Relaxed structures: K2H2AlOF5

In K2H2AlOF5, one Al atom in 4 was replaced by Ga, Hg or Pb. All runs used one cell of 44 atoms, in which the atoms and the lattice relaxed.

Ga substituting for Al in K2H2AlOF5 (Cmcm), 1 in 4, relaxed in HSE06:
{"group": "C2/m", "cell": {"a": 17.153, "b": 9.689, "c": 8.042, "beta": 117.93}, "sites": [["Al", "2d", 0, 0.5, 0.5], ["Al", "4i", 0.2476, 0.5, 0.7463], ["F", "4g", 0, 0.1922, 0], ["F", "4h", 0, 0.3157, 0.5], ["F", "4i", 0.0107, 0.5, 0.2892], ["F", "4i", 0.0119, 0, 0.7803], ["F", "4i", 0.1241, 0.5, 0.645], ["F", "4i", 0.1293, 0, 0.1539], ["F", "4i", 0.2369, 0.5, 0.5138], ["F", "4i", 0.2407, 0, 0.0206], ["F", "8j", 0.2478, 0.3156, 0.7457], ["Ga", "2a", 0, 0, 0], ["H", "4i", 0.0737, 0.5, 0.9381], ["H", "4i", 0.076, 0, 0.4431], ["H", "4i", 0.1754, 0.5, 0.0385], ["H", "4i", 0.1779, 0, 0.5414], ["K", "8j", 0.1256, 0.2994, 0.3187], ["K", "8j", 0.1259, 0.2018, 0.8171], ["O", "4i", 0.1248, 0.5, 0.0623], ["O", "4i", 0.1276, 0, 0.5664]]}

Ga substituting for Al in K2H2AlOF5 (Cmcm), 1 in 4, relaxed in PBEsol:
{"group": "C2/m", "cell": {"a": 17.107, "b": 9.555, "c": 7.906, "beta": 117.48}, "sites": [["Al", "2d", 0, 0.5, 0.5], ["Al", "4i", 0.2476, 0.5, 0.7463], ["F", "4g", 0, 0.1951, 0], ["F", "4h", 0, 0.3128, 0.5], ["F", "4i", 0.0112, 0.5, 0.2849], ["F", "4i", 0.0121, 0, 0.7756], ["F", "4i", 0.124, 0.5, 0.6463], ["F", "4i", 0.1293, 0, 0.1553], ["F", "4i", 0.2366, 0.5, 0.5087], ["F", "4i", 0.2404, 0, 0.0155], ["F", "8j", 0.2478, 0.3127, 0.7456], ["Ga", "2a", 0, 0, 0], ["H", "4i", 0.0727, 0.5, 0.9348], ["H", "4i", 0.0751, 0, 0.44], ["H", "4i", 0.1762, 0.5, 0.0372], ["H", "4i", 0.1789, 0, 0.5403], ["K", "8j", 0.1257, 0.2983, 0.3193], ["K", "8j", 0.1258, 0.2025, 0.818], ["O", "4i", 0.1247, 0.5, 0.0626], ["O", "4i", 0.1276, 0, 0.5668]]}

Ga substituting for Al in K2H2AlOF5 (Cmcm), 1 in 4, relaxed in r2SCAN:
{"group": "C2/m", "cell": {"a": 17.125, "b": 9.06, "c": 7.983, "beta": 117.74}, "sites": [["Al", "2d", 0, 0.5, 0.5], ["Al", "4i", 0.2476, 0.5, 0.7467], ["F", "4g", 0, 0.2048, 0], ["F", "4h", 0, 0.3035, 0.5], ["F", "4i", 0.0009, 0.5, 0.277], ["F", "4i", 0.0018, 0, 0.7678], ["F", "4i", 0.124, 0.5, 0.6239], ["F", "4i", 0.1293, 0, 0.1308], ["F", "4i", 0.2468, 0.5, 0.5217], ["F", "4i", 0.2488, 0.5, 0.972], ["F", "8j", 0.248, 0.3035, 0.7465], ["Ga", "2a", 0, 0, 0], ["H", "4i", 0.0736, 0.5, 0.9662], ["H", "4i", 0.0763, 0, 0.4715], ["H", "4i", 0.1752, 0.5, 0.0662], ["H", "4i", 0.1781, 0, 0.5695], ["K", "8j", 0.1255, 0.285, 0.3441], ["K", "8j", 0.1259, 0.2158, 0.8436], ["O", "4i", 0.1247, 0.5, 0.0911], ["O", "4i", 0.1279, 0, 0.5955]]}

Hg substituting for Al in K2H2AlOF5 (Cmcm), 1 in 4, spin-polarized, relaxed in HSE06:
{"group": "C2/m", "cell": {"a": 17.616, "b": 9.654, "c": 8.057, "beta": 116.22}, "sites": [["Al", "2d", 0, 0.5, 0.5], ["Al", "4i", 0.2402, 0.5, 0.7274], ["F", "4g", 0, 0.2119, 0], ["F", "4h", 0, 0.3147, 0.5], ["F", "4i", 0.0116, 0.5, 0.2904], ["F", "4i", 0.0144, 0, 0.7596], ["F", "4i", 0.1203, 0.5, 0.6398], ["F", "4i", 0.1469, 0, 0.1945], ["F", "4i", 0.2271, 0.5, 0.4923], ["F", "4i", 0.2462, 0, 0.0371], ["F", "8j", 0.2379, 0.3142, 0.7228], ["H", "4i", 0.073, 0.5, 0.9305], ["H", "4i", 0.0842, 0, 0.4528], ["H", "4i", 0.171, 0.5, 0.0204], ["H", "4i", 0.1826, 0, 0.5423], ["Hg", "2a", 0, 0, 0], ["K", "8j", 0.1281, 0.2045, 0.811], ["K", "8j", 0.1283, 0.2994, 0.3179], ["O", "4i", 0.1229, 0.5, 0.0495], ["O", "4i", 0.1341, 0, 0.5704]]}

Hg substituting for Al in K2H2AlOF5 (Cmcm), 1 in 4, spin-polarized, relaxed in PBEsol:
{"group": "C2/m", "cell": {"a": 17.532, "b": 9.478, "c": 7.904, "beta": 115.71}, "sites": [["Al", "2d", 0, 0.5, 0.5], ["Al", "4i", 0.2403, 0.5, 0.7284], ["F", "4g", 0, 0.2177, 0], ["F", "4h", 0, 0.3109, 0.5], ["F", "4i", 0.0113, 0.5, 0.2847], ["F", "4i", 0.0123, 0, 0.7492], ["F", "4i", 0.1203, 0.5, 0.639], ["F", "4i", 0.1461, 0, 0.1912], ["F", "4i", 0.2286, 0.5, 0.489], ["F", "4i", 0.2472, 0, 0.0318], ["F", "8j", 0.2383, 0.3105, 0.7238], ["H", "4i", 0.071, 0.5, 0.9282], ["H", "4i", 0.0829, 0, 0.4525], ["H", "4i", 0.1712, 0.5, 0.0209], ["H", "4i", 0.1835, 0, 0.5439], ["Hg", "2a", 0, 0, 0], ["K", "8j", 0.1277, 0.2048, 0.8152], ["K", "8j", 0.1281, 0.2967, 0.3213], ["O", "4i", 0.1218, 0.5, 0.0511], ["O", "4i", 0.1339, 0, 0.5735]]}

Hg substituting for Al in K2H2AlOF5 (Cmcm), 1 in 4, spin-polarized, relaxed in r2SCAN:
{"group": "C2/m", "cell": {"a": 17.582, "b": 9.195, "c": 7.874, "beta": 115.75}, "sites": [["Al", "2d", 0, 0.5, 0.5], ["Al", "4i", 0.24, 0.5, 0.7309], ["F", "4g", 0, 0.2242, 0], ["F", "4h", 0, 0.3059, 0.5], ["F", "4i", 0.0087, 0.5, 0.2826], ["F", "4i", 0.0103, 0, 0.7474], ["F", "4i", 0.1203, 0.5, 0.6344], ["F", "4i", 0.1464, 0, 0.1798], ["F", "4i", 0.231, 0.5, 0.4948], ["F", "4i", 0.2487, 0.5, 0.9671], ["F", "8j", 0.239, 0.3054, 0.7283], ["H", "4i", 0.0716, 0.5, 0.9471], ["H", "4i", 0.084, 0, 0.4705], ["H", "4i", 0.1699, 0.5, 0.0387], ["H", "4i", 0.1828, 0, 0.5583], ["Hg", "2a", 0, 0, 0], ["K", "8j", 0.1273, 0.2881, 0.338], ["K", "8j", 0.129, 0.2133, 0.8375], ["O", "4i", 0.1214, 0.5, 0.0682], ["O", "4i", 0.1346, 0, 0.5889]]}

Pb substituting for Al in K2H2AlOF5 (Cmcm), 1 in 4, spin-polarized, relaxed in HSE06:
{"group": "C2/m", "cell": {"a": 17.565, "b": 9.933, "c": 8.193, "beta": 117.44}, "sites": [["Al", "2d", 0, 0.5, 0.5], ["Al", "4i", 0.2405, 0.5, 0.7314], ["F", "4g", 0, 0.2197, 0], ["F", "4h", 0, 0.32, 0.5], ["F", "4i", 0.0129, 0.5, 0.2955], ["F", "4i", 0.0167, 0, 0.7491], ["F", "4i", 0.1215, 0.5, 0.6463], ["F", "4i", 0.1425, 0, 0.1909], ["F", "4i", 0.2268, 0.5, 0.4996], ["F", "4i", 0.2407, 0, 0.0335], ["F", "8j", 0.2409, 0.3196, 0.7284], ["H", "4i", 0.0753, 0.5, 0.9278], ["H", "4i", 0.082, 0, 0.4519], ["H", "4i", 0.1744, 0.5, 0.0189], ["H", "4i", 0.1817, 0, 0.5321], ["K", "8j", 0.1274, 0.1996, 0.7954], ["K", "8j", 0.1279, 0.3085, 0.307], ["O", "4i", 0.1262, 0.5, 0.0468], ["O", "4i", 0.1354, 0, 0.5659], ["Pb", "2a", 0, 0, 0]]}

Pb substituting for Al in K2H2AlOF5 (Cmcm), 1 in 4, spin-polarized, relaxed in PBEsol:
{"group": "C2/m", "cell": {"a": 17.496, "b": 9.794, "c": 8.051, "beta": 116.95}, "sites": [["Al", "2d", 0, 0.5, 0.5], ["Al", "4i", 0.2406, 0.5, 0.7311], ["F", "4g", 0, 0.2237, 0], ["F", "4h", 0, 0.317, 0.5], ["F", "4i", 0.0126, 0.5, 0.2901], ["F", "4i", 0.0155, 0, 0.7416], ["F", "4i", 0.1214, 0.5, 0.6459], ["F", "4i", 0.1424, 0, 0.1923], ["F", "4i", 0.2276, 0.5, 0.4951], ["F", "4i", 0.2408, 0, 0.0293], ["F", "8j", 0.2409, 0.3167, 0.7279], ["H", "4i", 0.0741, 0.5, 0.925], ["H", "4i", 0.081, 0, 0.4509], ["H", "4i", 0.1751, 0.5, 0.0182], ["H", "4i", 0.1827, 0, 0.5335], ["K", "8j", 0.127, 0.2004, 0.7973], ["K", "8j", 0.128, 0.307, 0.3082], ["O", "4i", 0.1258, 0.5, 0.0474], ["O", "4i", 0.1351, 0, 0.5684], ["Pb", "2a", 0, 0, 0]]}

Pb substituting for Al in K2H2AlOF5 (Cmcm), 1 in 4, spin-polarized, relaxed in r2SCAN:
{"group": "C2/m", "cell": {"a": 17.496, "b": 9.496, "c": 7.999, "beta": 116.71}, "sites": [["Al", "2d", 0, 0.5, 0.5], ["Al", "4i", 0.2407, 0.5, 0.7311], ["F", "4g", 0, 0.2305, 0], ["F", "4h", 0, 0.312, 0.5], ["F", "4i", 0.0111, 0.5, 0.2889], ["F", "4i", 0.0143, 0, 0.7399], ["F", "4i", 0.1214, 0.5, 0.6434], ["F", "4i", 0.1427, 0, 0.1899], ["F", "4i", 0.2283, 0.5, 0.4964], ["F", "4i", 0.2428, 0, 0.031], ["F", "8j", 0.2413, 0.3117, 0.7295], ["H", "4i", 0.0748, 0.5, 0.9427], ["H", "4i", 0.0828, 0, 0.4683], ["H", "4i", 0.1742, 0.5, 0.0332], ["H", "4i", 0.1828, 0, 0.5476], ["K", "8j", 0.1268, 0.2962, 0.3286], ["K", "8j", 0.1278, 0.2102, 0.82], ["O", "4i", 0.1259, 0.5, 0.0627], ["O", "4i", 0.1363, 0, 0.5832], ["Pb", "2a", 0, 0, 0]]}
